Relaxed structures: GeSb2Te4

Biaxial strain was applied to GeSb2Te4 in the (0001) plane. Positive strain is tensile. The atoms and the rest of the lattice relaxed, so that the only stress is the imposed one.

GeSb2Te4 (R3m), -3% biaxial strain in the (0001) plane, relaxed in rev-vdW-DF2 (VASP):
{"group": "R3m", "cell": {"a": 4.151, "c": 42.709}, "sites": [["Ge", "3a", 0, 0, 0.5708], ["Sb", "3a", 0, 0, 0.4272], ["Sb", "3a", 0, 0, 0.9973], ["Te", "3a", 0, 0, 0.1356], ["Te", "3a", 0, 0, 0.2881], ["Te", "3a", 0, 0, 0.7114], ["Te", "3a", 0, 0, 0.8696]]}

GeSb2Te4 (R3m), -1.5% biaxial strain in the (0001) plane, relaxed in rev-vdW-DF2 (VASP):
{"group": "R3m", "cell": {"a": 4.215, "c": 41.994}, "sites": [["Ge", "3a", 0, 0, 0.4295], ["Sb", "3a", 0, 0, 0.0027], ["Sb", "3a", 0, 0, 0.5726], ["Te", "3a", 0, 0, 0.1305], ["Te", "3a", 0, 0, 0.2885], ["Te", "3a", 0, 0, 0.7118], ["Te", "3a", 0, 0, 0.8643]]}

GeSb2Te4 (R3m), +1.5% biaxial strain in the (0001) plane, relaxed in rev-vdW-DF2 (VASP):
{"group": "R3m", "cell": {"a": 4.343, "c": 40.613}, "sites": [["Ge", "3a", 0, 0, 0.4302], ["Sb", "3a", 0, 0, 0.0027], ["Sb", "3a", 0, 0, 0.5719], ["Te", "3a", 0, 0, 0.1313], ["Te", "3a", 0, 0, 0.2884], ["Te", "3a", 0, 0, 0.7119], ["Te", "3a", 0, 0, 0.8636]]}

GeSb2Te4 (R3m), +3% biaxial strain in the (0001) plane, relaxed in rev-vdW-DF2 (VASP):
{"group": "R3m", "cell": {"a": 4.407, "c": 39.976}, "sites": [["Ge", "3a", 0, 0, 0.4305], ["Sb", "3a", 0, 0, 0.0027], ["Sb", "3a", 0, 0, 0.5717], ["Te", "3a", 0, 0, 0.1315], ["Te", "3a", 0, 0, 0.2884], ["Te", "3a", 0, 0, 0.7118], ["Te", "3a", 0, 0, 0.8634]]}

GeSb2Te4 (R3m), +3% biaxial strain in the (0001) plane, other dimensions held, relaxed in rev-vdW-DF2 (VASP):
{"group": "R3m", "cell": {"a": 4.407, "c": 41.248}, "sites": [["Ge", "3a", 0, 0, 0.4301], ["Sb", "3a", 0, 0, 0.0022], ["Sb", "3a", 0, 0, 0.573], ["Te", "3a", 0, 0, 0.1303], ["Te", "3a", 0, 0, 0.2886], ["Te", "3a", 0, 0, 0.7103], ["Te", "3a", 0, 0, 0.8655]]}
